MoNi2Al3 (P4/mmm)

This crystal was built from VNi2Al3 (P4/mmm) by replacing V by Mo.

Method
Our DFT code relaxed the cell in r2SCAN, with our DFT code's soft PAW datasets, plane waves to 500 eV, Gaussian smearing of 0.1 eV. A copy was also relaxed with PBEsol (our DFT code).

Computing times, on virtual CPUs of a shared AMD EPYC server
Method | k-points | One run
r2SCAN (our DFT code) | 13×13×4 | 18 s on 1 CPU
PBEsol (our DFT code) | 13×13×4 | 17 s on 1 CPU
OFR2 (VASP) | 13×13×4 | not given
r2SCAN+rVV10 (VASP) | 13×13×4 | not given
HSE06 (our DFT code) | 11×11×3 | 42 s on 2 CPUs
HSE03+SOC (our DFT code) | 11×11×3 | 81 s on 8 CPUs
One run is the wall time to compute the 6-atom cell from scratch, at fixed geometry with those k-points, plus any analysis of its bands, orbitals and charges, which differs between methods.

The properties listed below are for a state with no moment on Ni. The plasma energy is the unscreened one, from the bands' slopes on the Fermi surface, which was sampled on a fine grid of its own, and not on the k-mesh. It is not the plasmon's energy, which is shifted by transitions between bands. Among metals that have been measured, Drude fits to optical data mostly come within 10% of such values for simple and noble metals. They are up to about 40% lower for transition metals and their compounds, and lower still for strongly correlated ones. The mean over directions is a root mean square. The product ρλ of resistivity and mean free path follows from the Fermi surface alone, which was sampled on a fine grid of its own, and not on the k-mesh. It assumes one mean free path λ for all electrons, and gives neither ρ nor λ by itself. The smaller it is, the less resistivity a thin film's or wire's surfaces add. As a guide to real films it is rough: among metals that have been measured, fits to resistivity against thickness match it for some, and are larger for most, at times tenfold. The mean over directions is a harmonic one.

Structure
The crystal is tetragonal (P4/mmm). Its primitive cell in POSCAR format:
MoNi2Al3
1.0
2.7643 0 0
0 2.7643 0
0 0 10.1006
Al Mo Ni
3 1 2
Direct
0.5 0.5 0.5
0.5 0.5 0.2009
0.5 0.5 0.7991
0 0 0
0 0 0.3507
0 0 0.6493

Properties
Property | Method and value
Formation energy (eV/atom) | r2SCAN gives −0.488, PBEsol gives −0.469
Volume per atom (Å³) | r2SCAN gives 12.86, PBEsol gives 12.79
Drude plasma energy (mean over directions), in eV | r2SCAN gives 4.60, PBEsol gives 4.55
Resistivity times mean free path, ρλ (mean over directions), in 10⁻¹⁶ Ω m² | r2SCAN gives 14.0, PBEsol gives 13.1

It has no band gap in r2SCAN, and the states at the Fermi level are mainly Mo d, Ni d and Al p. It has none in HSE06 or HSE03+SOC either.

Stability
At 0 K, PBEsol finds an imaginary vibration in a supercell of 300 atoms, which may only come from too few k-points.